Na3Mn2FeO6 (P-1)

The starting structure is that of Li3V2FeO6 (C2/m), with V replaced by Mn, and Li replaced by Na.

Method
VASP relaxed the atoms and the lattice in PBE+U, with PBE PAW potentials (O, Na_pv, Mn_pv, Fe_pv), a 520 eV cutoff, Gaussian smearing of 0.05 eV, U = 3.9 eV on Mn d, U = 5.3 eV on Fe d and 4×4×3 k-points along the computed cell's own vectors. r2SCAN was run once at that geometry, with no U, from the same starting spins. The spins are collinear and spin–orbit coupling is left out, so no moment has an orbital part. An atom's moment is the part within a sphere round it, so the atoms' moments needn't add up to the cell's. In a test, such moments on V to Ni lay typically 0.2 to 0.4 μB from measured ordered moments. In a test, a search of spin orders like the one below ended with antiparallel spins for three in four known antiferromagnets, and with parallel ones for seven in eight ferromagnets.

Computing times, on virtual CPUs of a shared Intel Xeon server
Method | k-points | Work | Runs | Total CPU time
PBE+U (VASP) | 4×4×3 | 1 cell of 24 atoms, relaxed | 8 | 11 h
r2SCAN (VASP) | 4×4×3 | 1 cell of 24 atoms, fixed geometry | 1 | 87 min
A total includes any relaxation, mostly from another method's geometry, and further runs for band edges, spin states, other properties or references, whose cells and meshes can differ.

The relaxed crystal lies within 0.1 Å of the higher symmetry C2/m. In a test of crystals so near a higher symmetry, about one in twenty had stopped over 1 meV per atom short of its minimum. The PBE+U formation energy is against the pure elements, each relaxed by the same method but with no U on Mn or Fe. It includes the fitted corrections of Wang et al. (2021) that the Materials Project uses: −0.687 eV for each O, −1.668 eV for each Mn and −2.256 eV for each Fe. In a test on known compounds, such values lay typically 0.05 eV per atom from measured enthalpies, and over 0.18 in one case of ten. It doesn't show whether the crystal is stable against other compounds.

Structure
The crystal is triclinic (P-1). Its 24-atom cell in JSON:
{"lattice_angstrom": [[0.0001, 5.9089, 0.0106], [-1.6301, 0.0111, 6.2103], [7.3127, -1.4772, -0.0669]], "species": ["O", "O", "O", "O", "O", "O", "O", "O", "O", "O", "O", "O", "Na", "Na", "Na", "Na", "Na", "Na", "Mn", "Mn", "Mn", "Mn", "Fe", "Fe"], "fractional": [[0.1728, 0.8775, 0.6846], [0.3272, 0.1225, 0.3154], [0.3354, 0.5419, 0.3391], [0.1646, 0.4581, 0.6609], [0.0006, 0.213, 0.0021], [0.4994, 0.787, 0.9979], [0.6728, 0.8775, 0.6846], [0.8272, 0.1225, 0.3154], [0.8354, 0.5419, 0.3391], [0.6646, 0.4581, 0.6609], [0.5006, 0.213, 0.0021], [0.9994, 0.787, 0.9979], [0.25, 0.5, 0.0], [0.4174, 0.1696, 0.669], [0.0826, 0.8304, 0.331], [0.75, 0.5, 0.0], [0.9174, 0.1696, 0.669], [0.5826, 0.8304, 0.331], [0.4193, 0.6659, 0.6746], [0.0807, 0.3341, 0.3254], [0.9193, 0.6659, 0.6746], [0.5807, 0.3341, 0.3254], [0.25, 0.0, 0.0], [0.75, 0.0, 0.0]]}

Spin moments in μB, in the same order of atoms:
PBE+U: −0.06 −0.06 0.04 0.04 0.04 0.04 0.06 0.06 −0.04 −0.04 −0.04 −0.04 0.01 0.00 0.00 −0.01 0.00 0.00 3.85 3.85 −3.85 −3.85 −4.27 4.27
r2SCAN: −0.08 −0.08 0.05 0.05 0.05 0.05 0.08 0.08 −0.05 −0.05 −0.05 −0.05 0.01 0.00 0.00 −0.01 0.00 0.00 3.71 3.71 −3.71 −3.71 −4.10 4.10

Results
Property | Method and value
Net spin moment of the 24-atom cell | PBE+U gives 0.00 μB, r2SCAN gives 0.00 μB
Formation energy | PBE+U gives −1.943 eV/atom
Volume | PBE+U gives 11.16 Å³ per atom

In PBE+U the state given has antiparallel spins that cancel, and a gap at the computed k-points. Its spins started with sizes of 5 μB on Mn and 5 μB on Fe. The cell was doubled to hold this order. The crystal was first relaxed from a start with parallel spins, and two other patterns of signs were then tried at that geometry. The lower lay 24 meV per atom of Fe or Mn below the first state, so it was relaxed in its turn and is the one given. The first had parallel spins, with a net moment of 26.00 μB for this cell. An order that wasn't tried may lie lower. The relaxation kept the symmetry of the atoms and their starting spins. Any distortions of under 0.02 Å were then averaged out. The crystal started in the space group C2/m and ended in P-1. That change may belong to this one state at 0 K, and need not be seen in a sample.